Orthorhombic Ba2Co2O5 from first principles

The starting structure is Materials Project mp-1076439.

VASP relaxed the atoms and the lattice in PBE+U, with PBE PAW potentials (O, Co, Ba_sv_GW), a 520 eV cutoff, Gaussian smearing of 0.05 eV, U = 3.32 eV on Co d and 4×4×4 k-points along the computed cell's own vectors. r2SCAN was run once at that geometry, with no U, from the same starting spins. The spins are collinear and spin–orbit coupling is left out, so no moment has an orbital part. An atom's moment is the part within a sphere round it, so the atoms' moments needn't add up to the cell's. In a test, such moments on V to Ni lay typically 0.2 to 0.4 μB from measured ordered moments. In a test, a search of spin orders like the one below ended with antiparallel spins for three in four known antiferromagnets, and with parallel ones for seven in eight ferromagnets.

Computing times, on virtual CPUs of a shared server
Method | k-points | Work | Runs | Total CPU time
PBE+U (VASP) | 4×4×4 | 1 cell of 18 atoms, relaxed | 23 | 47 h
r2SCAN (VASP) | 4×4×4 | 1 cell of 18 atoms, fixed geometry | 1 | 1.7 h
A total includes any relaxation, mostly from another method's geometry, and further runs for band edges, spin states, other properties or references, whose cells and meshes can differ.

In a metal, r2SCAN tends to overstate moments. The PBE+U formation energy is against the pure elements, each relaxed by the same method but with no U on Co. It includes the fitted corrections of Wang et al. (2021) that the Materials Project uses: −0.687 eV for each O and −1.638 eV for each Co. In a test on known compounds, such values lay typically 0.05 eV per atom from measured enthalpies, and over 0.18 in one case of ten. It doesn't show whether the crystal is stable against other compounds.

The crystal is orthorhombic (Ima2). Its 18-atom cell in fractional coordinates:
a, b, c = 5.626, 5.67, 9.489 Å; α, β, γ = 72.62°, 72.76°, 90°
O 0.7497 0.2529 0.9964
O 0.7461 0.7471 0.0036
O 0.2497 0.2507 0.9964
O 0.2461 0.7493 0.0036
O 0.8358 0.8709 0.3045
O 0.1403 0.1291 0.6955
O 0.3358 0.3246 0.3045
O 0.6403 0.6754 0.6955
O 0.1025 0.6049 0.5
O 0.6025 0.3951 0.5
Co 0.9964 0 0
Co 0.4964 0.5 0
Co 0.7736 0.6821 0.5
Co 0.2736 0.3179 0.5
Ba 0.3845 0.8917 0.2226
Ba 0.6071 0.1083 0.7774
Ba 0.8845 0.3857 0.2226
Ba 0.1071 0.6143 0.7774

Spin moments in μB, in the same order of atoms:
PBE+U: −0.02 −0.02 −0.02 −0.02 0.19 0.19 0.19 0.19 0.20 0.20 −2.49 −2.49 2.62 2.62 0.00 0.00 0.00 0.00
r2SCAN: −0.14 −0.14 −0.14 −0.14 0.22 0.22 0.22 0.22 0.25 0.25 −2.57 −2.57 2.58 2.58 0.00 0.00 0.00 0.00

Net spin moment of the 18-atom cell: PBE+U gives 1.62 μB, r2SCAN gives 1.13 μB
Formation energy: PBE+U gives −2.112 eV/atom
Volume: PBE+U gives 15.26 Å³ per atom

In PBE+U the state given has antiparallel spins that don't cancel, and no gap or one of under 0.1 eV. Its spins started with sizes of 4 μB on Co. The crystal was first relaxed from a start with parallel spins, and two other patterns of signs were then tried at that geometry. The lower lay 4 meV per atom of Co below the first state, so it was relaxed in its turn and is the one given. The first had parallel spins, with a net moment of 12.00 μB for this cell. So small a difference leaves the true order open. The relaxation kept the symmetry of the atoms and their starting spins. Any distortions of under 0.02 Å were then averaged out.